Relaxed structures: SiGe

One point defect at a time was put into SiGe: Si vacancy (site 3 of 4); Ge-on-Si antisite (site 3 of 4); Ge-on-Si antisite (site 4 of 4). The perfect cell has 32 atoms. Its lattice was held, and the atoms relaxed.

SiGe (P3m1), relaxed in PBEsol (GPAW):
{"group": "P3m1", "cell": {"a": 3.921, "c": 12.874}, "sites": [["Ge", "1a", 0, 0, 0.407], ["Ge", "1a", 0, 0, 0.5973], ["Ge", "1a", 0, 0, 0.9068], ["Ge", "1b", "1/3", "2/3", 0.3399], ["Si", "1a", 0, 0, 0.0938], ["Si", "1b", "1/3", "2/3", 0.1516], ["Si", "1c", "2/3", "1/3", 0.6599], ["Si", "1c", "2/3", "1/3", 0.8438]]}

A neutral Si vacancy (site 3 of 4) in SiGe (P3m1), 32-atom cell, relaxed in PBEsol (GPAW):
{"group": "P3m1", "cell": {"a": 7.843, "c": 12.874}, "sites": [["Ge", "1b", "1/3", "2/3", 0.3428], ["Ge", "1c", "2/3", "1/3", 0.4046], ["Ge", "1c", "2/3", "1/3", 0.5952], ["Ge", "1c", "2/3", "1/3", 0.9065], ["Ge", "3d", 0.1596, 0.3193, 0.8972], ["Ge", "3d", 0.1611, 0.3222, 0.6049], ["Ge", "3d", 0.1649, 0.3297, 0.4112], ["Ge", "3d", 0.3314, 0.1657, 0.339], ["Si", "1a", 0, 0, 0.6927], ["Si", "1b", "1/3", "2/3", 0.1485], ["Si", "1c", "2/3", "1/3", 0.0939], ["Si", "3d", 0.1655, 0.331, 0.0876], ["Si", "3d", 0.3313, 0.1657, 0.1497], ["Si", "3d", 0.5004, 0.0008, 0.6589], ["Si", "3d", 0.5006, 0.0013, 0.8421]]}

A neutral Ge-on-Si antisite (site 3 of 4) in SiGe (P3m1), 32-atom cell, relaxed in PBEsol (GPAW):
{"group": "P3m1", "cell": {"a": 7.843, "c": 12.874}, "sites": [["Ge", "1a", 0, 0, 0.8435], ["Ge", "1b", "1/3", "2/3", 0.3397], ["Ge", "1c", "2/3", "1/3", 0.407], ["Ge", "1c", "2/3", "1/3", 0.5973], ["Ge", "1c", "2/3", "1/3", 0.9068], ["Ge", "3d", 0.1669, 0.3338, 0.4067], ["Ge", "3d", 0.167, 0.334, 0.5968], ["Ge", "3d", 0.1688, 0.3375, 0.9079], ["Ge", "3d", 0.3333, 0.1667, 0.34], ["Si", "1a", 0, 0, 0.6566], ["Si", "1b", "1/3", "2/3", 0.1522], ["Si", "1c", "2/3", "1/3", 0.0938], ["Si", "3d", 0.0001, 0.5, 0.8438], ["Si", "3d", 0.1669, 0.3338, 0.0944], ["Si", "3d", 0.3334, 0.1667, 0.1517], ["Si", "3d", 0.5, 0.0001, 0.6599]]}

A neutral Ge-on-Si antisite (site 4 of 4) in SiGe (P3m1), 32-atom cell, relaxed in PBEsol (GPAW):
{"group": "P3m1", "cell": {"a": 7.843, "c": 12.874}, "sites": [["Ge", "1a", 0, 0, 0.1521], ["Ge", "1a", 0, 0, 0.3432], ["Ge", "1b", "1/3", "2/3", 0.4069], ["Ge", "1b", "1/3", "2/3", 0.5973], ["Ge", "1b", "1/3", "2/3", 0.9067], ["Ge", "3d", 0.0001, 0.5, 0.3398], ["Ge", "3d", 0.3337, 0.1669, 0.5976], ["Ge", "3d", 0.3339, 0.1669, 0.9062], ["Ge", "3d", 0.3343, 0.1671, 0.4075], ["Si", "1b", "1/3", "2/3", 0.0937], ["Si", "1c", "2/3", "1/3", 0.66], ["Si", "1c", "2/3", "1/3", 0.8432], ["Si", "3d", 0.1667, 0.3333, 0.6598], ["Si", "3d", 0.1667, 0.3334, 0.8437], ["Si", "3d", 0.3375, 0.1687, 0.0928], ["Si", "3d", 0.5001, 0.0002, 0.1515]]}
